Trigonal Nb2Mn from first principles

The starting structure is that of Nb (Im-3m), with 1/3 of the Nb replaced by Mn in one ordered arrangement.

How was it computed?
VASP relaxed the cell in PBE, with PBE PAW potentials (Mn_pv, Nb_sv), a 500 eV cutoff, Gaussian smearing of 0.1 eV. A copy was also relaxed with the machine-learned potential SevenNet-0.

Computing times, on virtual CPUs of a shared server
Method | k-points | One run
PBE (VASP) | 10×10×14 | 66 s on 1 CPU
SevenNet-0 | n/a | under 1 s on 1 CPU
One run is the wall time to compute the 3-atom cell from scratch, at fixed geometry with those k-points, plus any analysis of its bands, orbitals and charges, which differs between methods.

The density of states is a broadened average over interpolated bands, and can be 20% or more from the value at the Fermi level itself. The properties listed below are for a state with no moment on Mn. The formation energy's elemental references include antiferromagnetic fcc Mn. The Fermi velocity is from interpolated bands, which at times puts it 10 to 20% too low.

What does the calculation predict?
Property | PBE | SevenNet-0
Formation energy (eV/atom) | 0.047 | 0.051
Volume per atom (Å³) | 15.61 | 16.19
Bulk modulus (GPa) | 191 | 151
Density of states at E_F (states/eV per atom) | 0.79 | n/a
Shear modulus (GPa) | 65 | 27
Debye temperature from elasticity (K) | 368 | 244
Highest phonon at Γ (cm⁻¹) | 230 | 204
Mean Fermi velocity (10⁵ m/s) | 4.7 | n/a

It has no band gap in PBE, and the states at the Fermi level are mainly Mn d and Nb d.

What is known of its stability?
At 0 K, PBE finds no imaginary vibration at the zone centre. In PBE it is unstable against its elements.

Where are the atoms?
The crystal is trigonal (P-3m1). Its primitive cell in POSCAR format:
Nb2Mn
1.0
4.356 0 0
-2.178 3.7724 0
0 0 2.8505
Mn Nb
1 2
Direct
0 0 0.5
0.6667 0.3333 0.822
0.3333 0.6667 0.178